Crystal record: Ta2GaSi (P63/mmc)

Ta2GaSi was modelled from Ta2GaC (P63/mmc) by replacing C by Si.

Method
We optimised the atoms and lattice with plane-wave r2SCAN in VASP, keeping the symmetry. For comparison we relaxed it with the machine-learned potential PET-OMat-S and SOGGA (VASP).

Computing times, on virtual CPUs of a shared AMD EPYC server
Method | k-points | One run
r2SCAN (VASP) | 13×13×3 | not given
r2SCAN (GPAW) | 13×13×3 | 1.9 min on 6 CPUs
SOGGA (VASP) | 13×13×3 | not given
rSCAN (GPAW) | 13×13×3 | 2.6 min on 4 CPUs
PET-OMat-S | n/a | under 1 s on 1 CPU
One run is the wall time to compute the 8-atom cell from scratch, at fixed geometry with those k-points, plus any analysis of its bands, orbitals and charges, which differs between methods.

SOGGA is a GGA for solids, which keeps the gradient expansion to second order. The density of states is a broadened average over interpolated bands, and can be 20% or more from the value at the Fermi level itself.

Properties
Property | r2SCAN | PET-OMat-S | SOGGA
Formation energy (eV/atom) | −0.063 | −0.041 | −0.079
Volume per atom (Å³) | 17.41 | 17.71 | 16.99
Bulk modulus (GPa) | n/a | 150 | n/a
Density of states at E_F (states/eV per atom) | 0.54 | n/a | 0.51

It has no band gap in r2SCAN, and the states at the Fermi level are mainly Ta d.

Stability
At 0 K, PET-OMat-S finds no imaginary vibration in a supercell of 32 atoms.

Structure
data_Ta2GaSi
_symmetry_space_group_name_H-M 'P63/mmc'
_symmetry_Int_Tables_number 194
_cell_length_a 3.544
_cell_length_b 3.544
_cell_length_c 12.801
_cell_angle_alpha 90
_cell_angle_beta 90
_cell_angle_gamma 120
loop_
_atom_site_label
_atom_site_fract_x
_atom_site_fract_y
_atom_site_fract_z
Si1 0 0 0
Ga1 0.3333 0.6667 0.25
Ta1 0.6667 0.3333 0.1111